Relaxed structures: LiMgZrAu

In LiMgZrAu, every Mg atom was replaced by Be or Ca. Each began in the structure of LiMgZrAu, and the atoms and the lattice relaxed within its symmetry.

LiMgZrAu (F-43m), relaxed in AM05+SOC (VASP):
{"group": "F-43m", "cell": {"a": 6.538}, "sites": [["Au", "4b", 0, 0, 0.5], ["Li", "4a", 0, 0, 0], ["Mg", "4c", 0.25, 0.25, 0.25], ["Zr", "4d", 0.25, 0.25, 0.75]]}

LiMgZrAu (F-43m), relaxed in revTPSS (VASP):
{"group": "F-43m", "cell": {"a": 6.565}, "sites": [["Au", "4b", 0, 0, 0.5], ["Li", "4a", 0, 0, 0], ["Mg", "4c", 0.25, 0.25, 0.25], ["Zr", "4d", 0.25, 0.25, 0.75]]}

LiBeZrAu (F-43m), relaxed in AM05+SOC (VASP):
{"group": "F-43m", "cell": {"a": 6.208}, "sites": [["Au", "4b", 0, 0, 0.5], ["Be", "4c", 0.25, 0.25, 0.25], ["Li", "4a", 0, 0, 0], ["Zr", "4d", 0.25, 0.25, 0.75]]}

LiBeZrAu (F-43m), relaxed in revTPSS (VASP):
{"group": "F-43m", "cell": {"a": 6.236}, "sites": [["Au", "4b", 0, 0, 0.5], ["Be", "4c", 0.25, 0.25, 0.25], ["Li", "4a", 0, 0, 0], ["Zr", "4d", 0.25, 0.25, 0.75]]}

LiCaZrAu (F-43m), relaxed in AM05+SOC (VASP):
{"group": "F-43m", "cell": {"a": 6.925}, "sites": [["Au", "4b", 0, 0, 0.5], ["Ca", "4c", 0.25, 0.25, 0.25], ["Li", "4a", 0, 0, 0], ["Zr", "4d", 0.25, 0.25, 0.75]]}
